Relaxed structures: PtS

A uniaxial stress strained PtS along [100]. Positive strain is tensile. The atoms and the rest of the lattice relaxed, so that the only stress is the imposed one.

PtS (P42/mmc), relaxed in PBEsol0+SOC (our DFT code):
{"group": "P4_2/mmc", "cell": {"a": 3.469, "c": 6.035}, "sites": [["Pt", "2c", 0, 0.5, 0], ["S", "2e", 0, 0, 0.25]]}

PtS (P42/mmc), relaxed in rev-vdW-DF2 (CP2K):
{"group": "P4_2/mmc", "cell": {"a": 3.497, "c": 6.197}, "sites": [["Pt", "2c", 0, 0.5, 0], ["S", "2e", 0, 0, 0.25]]}

PtS (P42/mmc), -0.5% uniaxial strain along [100], relaxed in HSE06 (our DFT code):
{"group": "Pmmm", "cell": {"a": 3.49, "b": 3.508, "c": 6.07}, "sites": [["Pt", "1d", 0.5, 0, 0.5], ["Pt", "1e", 0, 0.5, 0], ["S", "2q", 0, 0, 0.2495]]}

PtS (P42/mmc), -0.5% uniaxial strain along [100], relaxed in PBEsol (Quantum ESPRESSO):
{"group": "Pmmm", "cell": {"a": 3.453, "b": 3.471, "c": 6.079}, "sites": [["Pt", "1d", 0.5, 0, 0.5], ["Pt", "1e", 0, 0.5, 0], ["S", "2q", 0, 0, 0.2495]]}

PtS (P42/mmc), -0.5% uniaxial strain along [100], relaxed in r2SCAN (our DFT code):
{"group": "Pmmm", "cell": {"a": 3.478, "b": 3.496, "c": 6.123}, "sites": [["Pt", "1d", 0.5, 0, 0.5], ["Pt", "1e", 0, 0.5, 0], ["S", "2q", 0, 0, 0.2495]]}

PtS (P42/mmc), -0.5% uniaxial strain along [100], relaxed in BEEF-vdW (VASP):
{"group": "Pmmm", "cell": {"a": 3.522, "b": 3.54, "c": 6.172}, "sites": [["Pt", "1d", 0.5, 0, 0.5], ["Pt", "1e", 0, 0.5, 0], ["S", "2q", 0, 0, 0.2495]]}

PtS (P42/mmc), -0.5% uniaxial strain along [100], relaxed in WC (GPAW):
{"group": "Pmmm", "cell": {"a": 3.46, "b": 3.478, "c": 6.104}, "sites": [["Pt", "1d", 0.5, 0, 0.5], ["Pt", "1e", 0, 0.5, 0], ["S", "2q", 0, 0, 0.2495]]}

PtS (P42/mmc), -0.5% uniaxial strain along [100], relaxed in revTPSS (VASP):
{"group": "Pmmm", "cell": {"a": 3.463, "b": 3.481, "c": 6.143}, "sites": [["Pt", "1d", 0.5, 0, 0.5], ["Pt", "1e", 0, 0.5, 0], ["S", "2q", 0, 0, 0.2495]]}

PtS (P42/mmc), -0.5% uniaxial strain along [100], relaxed in PBEsol0+SOC (our DFT code):
{"group": "Pmmm", "cell": {"a": 3.452, "b": 3.47, "c": 6.046}, "sites": [["Pt", "1d", 0.5, 0, 0.5], ["Pt", "1e", 0, 0.5, 0], ["S", "2q", 0, 0, 0.2495]]}

PtS (P42/mmc), -0.5% uniaxial strain along [100], relaxed in rev-vdW-DF2 (CP2K):
{"group": "Pmmm", "cell": {"a": 3.48, "b": 3.498, "c": 6.209}, "sites": [["Pt", "1d", 0.5, 0, 0.5], ["Pt", "1e", 0, 0.5, 0], ["S", "2q", 0, 0, 0.2495]]}

PtS (P42/mmc), -1% uniaxial strain along [100], relaxed in HSE06 (our DFT code):
{"group": "Pmmm", "cell": {"a": 3.472, "b": 3.509, "c": 6.081}, "sites": [["Pt", "1d", 0.5, 0, 0.5], ["Pt", "1e", 0, 0.5, 0], ["S", "2q", 0, 0, 0.249]]}

PtS (P42/mmc), -1% uniaxial strain along [100], relaxed in BEEF-vdW (VASP):
{"group": "Pmmm", "cell": {"a": 3.504, "b": 3.541, "c": 6.184}, "sites": [["Pt", "1d", 0.5, 0, 0.5], ["Pt", "1e", 0, 0.5, 0], ["S", "2q", 0, 0, 0.249]]}

PtS (P42/mmc), -1% uniaxial strain along [100], relaxed in WC (GPAW):
{"group": "Pmmm", "cell": {"a": 3.442, "b": 3.478, "c": 6.116}, "sites": [["Pt", "1d", 0.5, 0, 0.5], ["Pt", "1e", 0, 0.5, 0], ["S", "2q", 0, 0, 0.2489]]}

PtS (P42/mmc), -1% uniaxial strain along [100], relaxed in revTPSS (VASP):
{"group": "Pmmm", "cell": {"a": 3.445, "b": 3.482, "c": 6.156}, "sites": [["Pt", "1d", 0.5, 0, 0.5], ["Pt", "1e", 0, 0.5, 0], ["S", "2q", 0, 0, 0.2489]]}

PtS (P42/mmc), -1% uniaxial strain along [100], relaxed in PBEsol0+SOC (our DFT code):
{"group": "Pmmm", "cell": {"a": 3.435, "b": 3.47, "c": 6.058}, "sites": [["Pt", "1d", 0.5, 0, 0.5], ["Pt", "1e", 0, 0.5, 0], ["S", "2q", 0, 0, 0.249]]}

PtS (P42/mmc), -1% uniaxial strain along [100], relaxed in rev-vdW-DF2 (CP2K):
{"group": "Pmmm", "cell": {"a": 3.462, "b": 3.499, "c": 6.222}, "sites": [["Pt", "1d", 0.5, 0, 0.5], ["Pt", "1e", 0, 0.5, 0], ["S", "2q", 0, 0, 0.249]]}

PtS (P42/mmc), -1.5% uniaxial strain along [100], relaxed in HSE06 (our DFT code):
{"group": "Pmmm", "cell": {"a": 3.455, "b": 3.51, "c": 6.093}, "sites": [["Pt", "1d", 0.5, 0, 0.5], ["Pt", "1e", 0, 0.5, 0], ["S", "2q", 0, 0, 0.2485]]}

PtS (P42/mmc), -1.5% uniaxial strain along [100], relaxed in PBEsol (Quantum ESPRESSO):
{"group": "Pmmm", "cell": {"a": 3.418, "b": 3.472, "c": 6.105}, "sites": [["Pt", "1d", 0.5, 0, 0.5], ["Pt", "1e", 0, 0.5, 0], ["S", "2q", 0, 0, 0.2484]]}

PtS (P42/mmc), -1.5% uniaxial strain along [100], relaxed in r2SCAN (our DFT code):
{"group": "Pmmm", "cell": {"a": 3.443, "b": 3.498, "c": 6.146}, "sites": [["Pt", "1d", 0.5, 0, 0.5], ["Pt", "1e", 0, 0.5, 0], ["S", "2q", 0, 0, 0.2485]]}

PtS (P42/mmc), -1.5% uniaxial strain along [100], relaxed in BEEF-vdW (VASP):
{"group": "Pmmm", "cell": {"a": 3.486, "b": 3.542, "c": 6.196}, "sites": [["Pt", "1d", 0.5, 0, 0.5], ["Pt", "1e", 0, 0.5, 0], ["S", "2q", 0, 0, 0.2485]]}

PtS (P42/mmc), -1.5% uniaxial strain along [100], relaxed in WC (GPAW):
{"group": "Pmmm", "cell": {"a": 3.425, "b": 3.479, "c": 6.129}, "sites": [["Pt", "1d", 0.5, 0, 0.5], ["Pt", "1e", 0, 0.5, 0], ["S", "2q", 0, 0, 0.2484]]}

PtS (P42/mmc), -1.5% uniaxial strain along [100], relaxed in revTPSS (VASP):
{"group": "Pmmm", "cell": {"a": 3.428, "b": 3.482, "c": 6.169}, "sites": [["Pt", "1d", 0.5, 0, 0.5], ["Pt", "1e", 0, 0.5, 0], ["S", "2q", 0, 0, 0.2483]]}

PtS (P42/mmc), -1.5% uniaxial strain along [100], relaxed in PBEsol0+SOC (our DFT code):
{"group": "Pmmm", "cell": {"a": 3.418, "b": 3.471, "c": 6.07}, "sites": [["Pt", "1d", 0.5, 0, 0.5], ["Pt", "1e", 0, 0.5, 0], ["S", "2q", 0, 0, 0.2484]]}

PtS (P42/mmc), -1.5% uniaxial strain along [100], relaxed in rev-vdW-DF2 (CP2K):
{"group": "Pmmm", "cell": {"a": 3.445, "b": 3.499, "c": 6.234}, "sites": [["Pt", "1d", 0.5, 0, 0.5], ["Pt", "1e", 0, 0.5, 0], ["S", "2q", 0, 0, 0.2485]]}

PtS (P42/mmc), -1.5% uniaxial strain along [100], other dimensions held, relaxed in HSE06 (our DFT code):
{"group": "Pmmm", "cell": {"a": 3.455, "b": 3.507, "c": 6.058}, "sites": [["Pt", "1d", 0.5, 0, 0.5], ["Pt", "1e", 0, 0.5, 0], ["S", "2q", 0, 0, 0.2485]]}

PtS (P42/mmc), -1.5% uniaxial strain along [100], other dimensions held, relaxed in PBEsol (Quantum ESPRESSO):
{"group": "Pmmm", "cell": {"a": 3.418, "b": 3.47, "c": 6.066}, "sites": [["Pt", "1d", 0.5, 0, 0.5], ["Pt", "1e", 0, 0.5, 0], ["S", "2q", 0, 0, 0.2484]]}

PtS (P42/mmc), -1.5% uniaxial strain along [100], other dimensions held, relaxed in r2SCAN (our DFT code):
{"group": "Pmmm", "cell": {"a": 3.443, "b": 3.496, "c": 6.111}, "sites": [["Pt", "1d", 0.5, 0, 0.5], ["Pt", "1e", 0, 0.5, 0], ["S", "2q", 0, 0, 0.2485]]}

PtS (P42/mmc), -1.5% uniaxial strain along [100], other dimensions held, relaxed in BEEF-vdW (VASP):
{"group": "Pmmm", "cell": {"a": 3.486, "b": 3.539, "c": 6.161}, "sites": [["Pt", "1d", 0.5, 0, 0.5], ["Pt", "1e", 0, 0.5, 0], ["S", "2q", 0, 0, 0.2485]]}

PtS (P42/mmc), -1.5% uniaxial strain along [100], other dimensions held, relaxed in WC (GPAW):
{"group": "Pmmm", "cell": {"a": 3.425, "b": 3.477, "c": 6.091}, "sites": [["Pt", "1d", 0.5, 0, 0.5], ["Pt", "1e", 0, 0.5, 0], ["S", "2q", 0, 0, 0.2484]]}

PtS (P42/mmc), -1.5% uniaxial strain along [100], other dimensions held, relaxed in revTPSS (VASP):
{"group": "Pmmm", "cell": {"a": 3.428, "b": 3.48, "c": 6.13}, "sites": [["Pt", "1d", 0.5, 0, 0.5], ["Pt", "1e", 0, 0.5, 0], ["S", "2q", 0, 0, 0.2484]]}

PtS (P42/mmc), -1.5% uniaxial strain along [100], other dimensions held, relaxed in PBEsol0+SOC (our DFT code):
{"group": "Pmmm", "cell": {"a": 3.418, "b": 3.47, "c": 6.033}, "sites": [["Pt", "1d", 0.5, 0, 0.5], ["Pt", "1e", 0, 0.5, 0], ["S", "2q", 0, 0, 0.2485]]}

PtS (P42/mmc), -1.5% uniaxial strain along [100], other dimensions held, relaxed in rev-vdW-DF2 (CP2K):
{"group": "Pmmm", "cell": {"a": 3.445, "b": 3.497, "c": 6.197}, "sites": [["Pt", "1d", 0.5, 0, 0.5], ["Pt", "1e", 0, 0.5, 0], ["S", "2q", 0, 0, 0.2485]]}
